Relaxed structures: InGa3AlSb5

In InGa3AlSb5, every Al atom was replaced by Ti, V or Tl. Each began in the structure of InGa3AlSb5, and the atoms and the lattice relaxed within its symmetry.

InGa3AlSb5 (R3m), relaxed in r2SCAN+rVV10+SOC:
{"group": "R3m", "cell": {"a": 4.382, "c": 53.8}, "sites": [["Al", "3a", 0, 0, 0.5994], ["Ga", "3a", 0, 0, 0.2004], ["Ga", "3a", 0, 0, 0.8022], ["Ga", "3a", 0, 0, 0.9981], ["In", "3a", 0, 0, 0.3996], ["Sb", "3a", 0, 0, 0.1513], ["Sb", "3a", 0, 0, 0.3474], ["Sb", "3a", 0, 0, 0.5498], ["Sb", "3a", 0, 0, 0.7531], ["Sb", "3a", 0, 0, 0.9488]]}

InGa3TiSb5 (R3m), spin-polarized, relaxed in PBEsol:
{"group": "R3m", "cell": {"a": 4.37, "c": 54.676}, "sites": [["Ga", "3a", 0, 0, 0.199], ["Ga", "3a", 0, 0, 0.8015], ["Ga", "3a", 0, 0, 0.9994], ["In", "3a", 0, 0, 0.3998], ["Sb", "3a", 0, 0, 0.1504], ["Sb", "3a", 0, 0, 0.3483], ["Sb", "3a", 0, 0, 0.5491], ["Sb", "3a", 0, 0, 0.7531], ["Sb", "3a", 0, 0, 0.9505], ["Ti", "3a", 0, 0, 0.5989]]}

InGa3VSb5 (R3m), spin-polarized, relaxed in PBEsol:
{"group": "R3m", "cell": {"a": 4.368, "c": 53.955}, "sites": [["Ga", "3a", 0, 0, 0.0025], ["Ga", "3a", 0, 0, 0.1978], ["Ga", "3a", 0, 0, 0.7992], ["In", "3a", 0, 0, 0.601], ["Sb", "3a", 0, 0, 0.052], ["Sb", "3a", 0, 0, 0.2468], ["Sb", "3a", 0, 0, 0.4493], ["Sb", "3a", 0, 0, 0.653], ["Sb", "3a", 0, 0, 0.8485], ["V", "3a", 0, 0, 0.3999]]}

InGa3TlSb5 (R3m), relaxed in PBEsol:
{"group": "R3m", "cell": {"a": 4.454, "c": 54.701}, "sites": [["Ga", "3a", 0, 0, 0.0008], ["Ga", "3a", 0, 0, 0.1982], ["Ga", "3a", 0, 0, 0.8014], ["In", "3a", 0, 0, 0.4007], ["Sb", "3a", 0, 0, 0.1496], ["Sb", "3a", 0, 0, 0.3491], ["Sb", "3a", 0, 0, 0.5463], ["Sb", "3a", 0, 0, 0.753], ["Sb", "3a", 0, 0, 0.9525], ["Tl", "3a", 0, 0, 0.5985]]}

InGa3TlSb5 (R3m), relaxed in r2SCAN+rVV10+SOC:
{"group": "R3m", "cell": {"a": 4.447, "c": 54.637}, "sites": [["Ga", "3a", 0, 0, 0.1986], ["Ga", "3a", 0, 0, 0.8017], ["Ga", "3a", 0, 0, 0.9994], ["In", "3a", 0, 0, 0.5994], ["Sb", "3a", 0, 0, 0.0477], ["Sb", "3a", 0, 0, 0.247], ["Sb", "3a", 0, 0, 0.4535], ["Sb", "3a", 0, 0, 0.651], ["Sb", "3a", 0, 0, 0.8503], ["Tl", "3a", 0, 0, 0.4015]]}

InGa3TiSb5 (R3m), held on the lattice of InGa3AlSb5, spin-polarized, relaxed in r2SCAN:
{"group": "R3m", "cell": {"a": 4.404, "c": 53.983}, "sites": [["Ga", "3a", 0, 0, 0.0004], ["Ga", "3a", 0, 0, 0.1983], ["Ga", "3a", 0, 0, 0.8009], ["In", "3a", 0, 0, 0.5998], ["Sb", "3a", 0, 0, 0.0497], ["Sb", "3a", 0, 0, 0.2471], ["Sb", "3a", 0, 0, 0.4512], ["Sb", "3a", 0, 0, 0.6518], ["Sb", "3a", 0, 0, 0.8498], ["Ti", "3a", 0, 0, 0.4008]]}

InGa3TiSb5 (R3m), held on the lattice of InGa3AlSb5, spin-polarized, relaxed in PBEsol:
{"group": "R3m", "cell": {"a": 4.389, "c": 53.731}, "sites": [["Ga", "3a", 0, 0, 0.0005], ["Ga", "3a", 0, 0, 0.1983], ["Ga", "3a", 0, 0, 0.8006], ["In", "3a", 0, 0, 0.6], ["Sb", "3a", 0, 0, 0.0501], ["Sb", "3a", 0, 0, 0.2471], ["Sb", "3a", 0, 0, 0.4509], ["Sb", "3a", 0, 0, 0.652], ["Sb", "3a", 0, 0, 0.8497], ["Ti", "3a", 0, 0, 0.4007]]}
